Relaxed structures: NaHZnP2O7

In NaHZnP2O7, every Na atom was replaced by Li or Ag. Each began in the structure of NaHZnP2O7, and the atoms and the lattice relaxed within its symmetry.

NaHZnP2O7 (P-1), relaxed in PBE (VASP):
{"group": "P-1", "cell": {"a": 6.589, "b": 6.605, "c": 6.845, "alpha": 66.37, "beta": 84.31, "gamma": 87.84}, "sites": [["H", "2i", 0.286, 0.9213, 0.2059], ["Na", "2i", 0.3378, 0.1884, 0.7649], ["O", "2i", 0.0778, 0.4528, 0.7543], ["O", "2i", 0.1226, 0.8329, 0.9098], ["O", "2i", 0.1697, 0.1321, 0.4485], ["O", "2i", 0.2072, 0.7663, 0.2838], ["O", "2i", 0.2891, 0.4798, 0.1271], ["O", "2i", 0.4048, 0.1127, 0.1358], ["O", "2i", 0.4645, 0.737, 0.6034], ["P", "2i", 0.1237, 0.6611, 0.1376], ["P", "2i", 0.3569, 0.2345, 0.2843], ["Zn", "2i", 0.1491, 0.7816, 0.629]]}

AgHZnP2O7 (P-1), held on the lattice of NaHZnP2O7, relaxed in PBE (VASP):
{"group": "P-1", "cell": {"a": 6.587, "b": 6.606, "c": 6.844, "alpha": 66.37, "beta": 84.32, "gamma": 87.86}, "sites": [["Ag", "2i", 0.3491, 0.2216, 0.7522], ["H", "2i", 0.2816, 0.9222, 0.2003], ["O", "2i", 0.0762, 0.4622, 0.7453], ["O", "2i", 0.1111, 0.8276, 0.9109], ["O", "2i", 0.1703, 0.1306, 0.4441], ["O", "2i", 0.2015, 0.7715, 0.2806], ["O", "2i", 0.2885, 0.4815, 0.1274], ["O", "2i", 0.409, 0.116, 0.1327], ["O", "2i", 0.4628, 0.7343, 0.6059], ["P", "2i", 0.1203, 0.6604, 0.1383], ["P", "2i", 0.3578, 0.2364, 0.2821], ["Zn", "2i", 0.1496, 0.789, 0.6283]]}
